Relaxed structures: VW2Si6

In VW2Si6, every W atom was replaced by Ti, Mo or Ta. Each began in the structure of VW2Si6, and the atoms and the lattice relaxed within its symmetry.

VTi2Si6 (Fmmm), held on the lattice of VW2Si6, relaxed in PBE (GPAW):
{"group": "Fmmm", "cell": {"a": 4.54, "b": 7.861, "c": 13.598}, "sites": [["Si", "8h", 0, 0.1673, 0.5], ["Si", "16m", 0, 0.1661, 0.1627], ["Ti", "8i", 0, 0, 0.3318], ["V", "4a", 0, 0, 0]]}
